Relaxed structures: Gd3NbO7

Shear strain was applied to Gd3NbO7 between [010] and [100]. The strain is the decrease of the right angle between them, in hundredths of a radian. Only the atoms relaxed in the strained cells.

Gd3NbO7 (C2221), +1.5% shear strain between [010] and [100], spin-polarized, relaxed in PBEsol (VASP):
{"group": "P2_1", "cell": {"a": 6.44, "b": 7.478, "c": 6.532, "beta": 108.84}, "sites": [["Gd", "2a", 0.0333, 0.5005, 0.0356], ["Gd", "2a", 0.0374, 0.2394, 0.498], ["Gd", "2a", 0.4994, 0.7598, 0.0366], ["Nb", "2a", 0.4982, 0.0014, 0.4978], ["O", "2a", 0.1274, 0.7486, 0.8698], ["O", "2a", 0.1359, 0.2519, 0.8595], ["O", "2a", 0.1719, 0.5221, 0.4166], ["O", "2a", 0.1964, 0.9539, 0.4559], ["O", "2a", 0.4176, 0.4776, 0.1727], ["O", "2a", 0.4336, 0.2504, 0.5667], ["O", "2a", 0.4455, 0.0445, 0.195]]}

Gd3NbO7 (C2221), +3% shear strain between [010] and [100], spin-polarized, relaxed in PBEsol (VASP):
{"group": "P2_1", "cell": {"a": 6.394, "b": 7.478, "c": 6.579, "beta": 108.85}, "sites": [["Gd", "2a", 0.0322, 0.5008, 0.0364], ["Gd", "2a", 0.0375, 0.239, 0.4973], ["Gd", "2a", 0.5, 0.7595, 0.0362], ["Nb", "2a", 0.4984, 0.0028, 0.4975], ["O", "2a", 0.126, 0.7472, 0.8685], ["O", "2a", 0.1338, 0.2534, 0.8574], ["O", "2a", 0.1713, 0.5218, 0.4158], ["O", "2a", 0.1968, 0.9533, 0.4598], ["O", "2a", 0.4182, 0.4776, 0.173], ["O", "2a", 0.4338, 0.2507, 0.5665], ["O", "2a", 0.4415, 0.0438, 0.1948]]}

Gd3NbO7 (C2221), +4.5% shear strain between [010] and [100], spin-polarized, relaxed in PBEsol (VASP):
{"group": "P2_1", "cell": {"a": 6.348, "b": 7.478, "c": 6.625, "beta": 108.86}, "sites": [["Gd", "2a", 0.031, 0.5012, 0.0373], ["Gd", "2a", 0.0376, 0.2385, 0.4966], ["Gd", "2a", 0.4994, 0.2592, 0.9643], ["Nb", "2a", 0.4985, 0.0041, 0.4969], ["O", "2a", 0.1246, 0.7459, 0.8671], ["O", "2a", 0.1315, 0.2551, 0.8554], ["O", "2a", 0.1705, 0.5213, 0.415], ["O", "2a", 0.1974, 0.9527, 0.464], ["O", "2a", 0.4188, 0.4777, 0.1733], ["O", "2a", 0.4342, 0.2511, 0.5664], ["O", "2a", 0.4373, 0.0432, 0.1945]]}
